Relaxed structures: Ti2MnIr2CoAl2

In Ti2MnIr2CoAl2, one Mn atom in 4 was replaced by Fe, Zn or Re. All runs used one cell of 32 atoms, in which the atoms and the lattice relaxed.

Ti2MnIr2CoAl2 (P-4m2), spin-polarized, relaxed in r2SCAN (doubtful):
{"group": "P-4m2", "cell": {"a": 4.241, "c": 5.977}, "sites": [["Al", "2g", 0, 0.5, 0.7474], ["Co", "1c", 0.5, 0.5, 0.5], ["Ir", "1b", 0.5, 0.5, 0], ["Ir", "1d", 0, 0, 0.5], ["Mn", "1a", 0, 0, 0], ["Ti", "2g", 0, 0.5, 0.2488]]}

Fe substituting for Mn in Ti2MnIr2CoAl2 (P-4m2), 1 in 4, spin-polarized, relaxed in r2SCAN (doubtful):
{"group": "I-4m2", "cell": {"a": 8.471, "c": 11.951}, "sites": [["Al", "8i", 0, 0.2478, 0.6263], ["Al", "8i", 0, 0.249, 0.1255], ["Co", "8h", 0.2495, 0.2505, 0.75], ["Fe", "2a", 0, 0, 0], ["Ir", "2c", 0, 0.5, 0.25], ["Ir", "2d", 0, 0.5, 0.75], ["Ir", "4e", 0, 0, 0.2491], ["Ir", "8g", 0.2498, 0.2498, 0], ["Mn", "2b", 0, 0, 0.5], ["Mn", "4f", 0, 0.5, 0.0001], ["Ti", "8i", 0, 0.2468, 0.3754], ["Ti", "8i", 0, 0.2492, 0.8764]]}

Fe substituting for Mn in Ti2MnIr2CoAl2 (P-4m2), 1 in 4, spin-polarized, relaxed in PBEsol:
{"group": "I-4m2", "cell": {"a": 8.381, "c": 11.911}, "sites": [["Al", "8i", 0, 0.2497, 0.375], ["Al", "8i", 0, 0.25, 0.875], ["Co", "8h", 0.2497, 0.2503, 0.25], ["Fe", "2a", 0, 0, 0], ["Ir", "2c", 0, 0.5, 0.25], ["Ir", "2d", 0, 0.5, 0.75], ["Ir", "4e", 0, 0, 0.2493], ["Ir", "8g", 0.2496, 0.2496, 0], ["Mn", "2b", 0, 0, 0.5], ["Mn", "4f", 0, 0.5, 0.0003], ["Ti", "8i", 0, 0.2503, 0.6224], ["Ti", "8i", 0, 0.2513, 0.1224]]}

Zn substituting for Mn in Ti2MnIr2CoAl2 (P-4m2), 1 in 4, spin-polarized, relaxed in r2SCAN (doubtful):
{"group": "I-4m2", "cell": {"a": 8.524, "c": 12.011}, "sites": [["Al", "8i", 0, 0.2517, 0.1269], ["Al", "8i", 0, 0.2541, 0.6274], ["Co", "8h", 0.2497, 0.2503, 0.75], ["Ir", "2c", 0, 0.5, 0.25], ["Ir", "2d", 0, 0.5, 0.75], ["Ir", "4e", 0, 0, 0.2519], ["Ir", "8g", 0.2489, 0.2489, 0.5], ["Mn", "2b", 0, 0, 0.5], ["Mn", "4f", 0, 0.5, 0.0002], ["Ti", "8i", 0, 0.2547, 0.8749], ["Ti", "8i", 0, 0.2563, 0.3743], ["Zn", "2a", 0, 0, 0]]}

Zn substituting for Mn in Ti2MnIr2CoAl2 (P-4m2), 1 in 4, spin-polarized, relaxed in PBEsol:
{"group": "I-4m2", "cell": {"a": 8.437, "c": 11.904}, "sites": [["Al", "8i", 0, 0.2481, 0.6246], ["Al", "8i", 0, 0.2539, 0.1269], ["Co", "8h", 0.2495, 0.2505, 0.75], ["Ir", "2c", 0, 0.5, 0.25], ["Ir", "2d", 0, 0.5, 0.75], ["Ir", "4e", 0, 0, 0.2482], ["Ir", "8g", 0.2495, 0.2495, 0], ["Mn", "2b", 0, 0, 0.5], ["Mn", "4f", 0, 0.5, 0.5011], ["Ti", "8i", 0, 0.2487, 0.3774], ["Ti", "8i", 0, 0.2563, 0.8758], ["Zn", "2a", 0, 0, 0]]}

Zn substituting for Mn in Ti2MnIr2CoAl2 (P-4m2), 1 in 4, spin-polarized, relaxed in HSE06 (doubtful):
{"group": "I-4m2", "cell": {"a": 8.534, "c": 12.035}, "sites": [["Al", "8i", 0, 0.2527, 0.1258], ["Al", "8i", 0, 0.2563, 0.6275], ["Co", "8h", 0.2499, 0.2501, 0.25], ["Ir", "2c", 0, 0.5, 0.25], ["Ir", "2d", 0, 0.5, 0.75], ["Ir", "4e", 0, 0, 0.2518], ["Ir", "8g", 0.2484, 0.2484, 0.5], ["Mn", "2b", 0, 0, 0.5], ["Mn", "4f", 0, 0.5, 0.0002], ["Ti", "8i", 0, 0.2553, 0.8756], ["Ti", "8i", 0, 0.2585, 0.3741], ["Zn", "2a", 0, 0, 0]]}

Re substituting for Mn in Ti2MnIr2CoAl2 (P-4m2), 1 in 4, spin-polarized, relaxed in r2SCAN (doubtful):
{"group": "I-4m2", "cell": {"a": 8.507, "c": 11.992}, "sites": [["Al", "8i", 0, 0.2476, 0.6258], ["Al", "8i", 0, 0.252, 0.1262], ["Co", "8h", 0.25, 0.25, 0.75], ["Ir", "2c", 0, 0.5, 0.25], ["Ir", "2d", 0, 0.5, 0.75], ["Ir", "4e", 0, 0, 0.2516], ["Ir", "8g", 0.2485, 0.2485, 0.5], ["Mn", "2b", 0, 0, 0.5], ["Mn", "4f", 0, 0.5, 0.5003], ["Re", "2a", 0, 0, 0], ["Ti", "8i", 0, 0.2455, 0.376], ["Ti", "8i", 0, 0.2517, 0.8754]]}

Re substituting for Mn in Ti2MnIr2CoAl2 (P-4m2), 1 in 4, spin-polarized, relaxed in PBEsol:
{"group": "I-4m2", "cell": {"a": 8.418, "c": 11.946}, "sites": [["Al", "8i", 0, 0.2491, 0.3755], ["Al", "8i", 0, 0.2531, 0.8737], ["Co", "8h", 0.25, 0.25, 0.75], ["Ir", "2c", 0, 0.5, 0.25], ["Ir", "2d", 0, 0.5, 0.75], ["Ir", "4e", 0, 0, 0.2509], ["Ir", "8g", 0.2491, 0.2491, 0.5], ["Mn", "2b", 0, 0, 0.5], ["Mn", "4f", 0, 0.5, 0.0004], ["Re", "2a", 0, 0, 0], ["Ti", "8i", 0, 0.2491, 0.6217], ["Ti", "8i", 0, 0.2538, 0.1238]]}
